Relaxed structures: Ge2BiSbS5

A uniaxial stress strained Ge2BiSbS5 along [1-100]. Positive strain is tensile. Indices refer to the conventional cell of the ordered crystal (R3m). The atoms and the rest of the lattice relaxed, so that the only stress is the imposed one.

Ge2BiSbS5 (R3m), +1.5% uniaxial strain along [1-100], relaxed in rev-vdW-DF2 (VASP):
{"group": "Cm", "cell": {"a": 6.797, "b": 3.846, "c": 16.383, "beta": 97.78}, "sites": [["Bi", "2a", 0.1836, 0.5, 0.0703], ["Ge", "2a", 0.0125, 0.5, 0.5252], ["Ge", "2a", 0.4178, 0.5, 0.7326], ["S", "2a", 0.1075, 0.5, 0.805], ["S", "2a", 0.203, 0, 0.5994], ["S", "2a", 0.2979, 0.5, 0.395], ["S", "2a", 0.3938, 0, 0.1935], ["S", "2a", 0.4842, 0.5, 0.9771], ["Sb", "2a", 0.0997, 0, 0.3019]]}

Ge2BiSbS5 (R3m), +3% uniaxial strain along [1-100], relaxed in rev-vdW-DF2 (VASP):
{"group": "Cm", "cell": {"a": 6.898, "b": 3.829, "c": 16.306, "beta": 97.66}, "sites": [["Bi", "2a", 0.1797, 0.5, 0.0704], ["Ge", "2a", 0.0158, 0.5, 0.5251], ["Ge", "2a", 0.4227, 0.5, 0.7326], ["S", "2a", 0.11, 0.5, 0.8048], ["S", "2a", 0.2039, 0, 0.5991], ["S", "2a", 0.297, 0.5, 0.3947], ["S", "2a", 0.3914, 0, 0.1936], ["S", "2a", 0.4798, 0.5, 0.9777], ["Sb", "2a", 0.0997, 0, 0.3018]]}

Ge2BiSbS5 (R3m), +4.5% uniaxial strain along [1-100], relaxed in rev-vdW-DF2 (VASP):
{"group": "Cm", "cell": {"a": 6.998, "b": 3.812, "c": 16.243, "beta": 97.59}, "sites": [["Bi", "2a", 0.1751, 0.5, 0.0708], ["Ge", "2a", 0.0196, 0.5, 0.525], ["Ge", "2a", 0.4292, 0.5, 0.7327], ["S", "2a", 0.1133, 0.5, 0.8044], ["S", "2a", 0.2046, 0, 0.5987], ["S", "2a", 0.2952, 0.5, 0.3943], ["S", "2a", 0.3885, 0, 0.1938], ["S", "2a", 0.475, 0.5, 0.9786], ["Sb", "2a", 0.0995, 0, 0.3017]]}

Ge2BiSbS5 (R3m), +4.5% uniaxial strain along [1-100], other dimensions held, relaxed in rev-vdW-DF2 (VASP):
{"group": "Cm", "cell": {"a": 6.998, "b": 3.866, "c": 16.475, "beta": 98.14}, "sites": [["Bi", "2a", 0.1751, 0.5, 0.0733], ["Ge", "2a", 0.0185, 0.5, 0.5244], ["Ge", "2a", 0.4285, 0.5, 0.7323], ["S", "2a", 0.115, 0.5, 0.8026], ["S", "2a", 0.2058, 0, 0.5965], ["S", "2a", 0.2959, 0.5, 0.3919], ["S", "2a", 0.3882, 0, 0.1947], ["S", "2a", 0.4741, 0.5, 0.9828], ["Sb", "2a", 0.0989, 0, 0.3014]]}
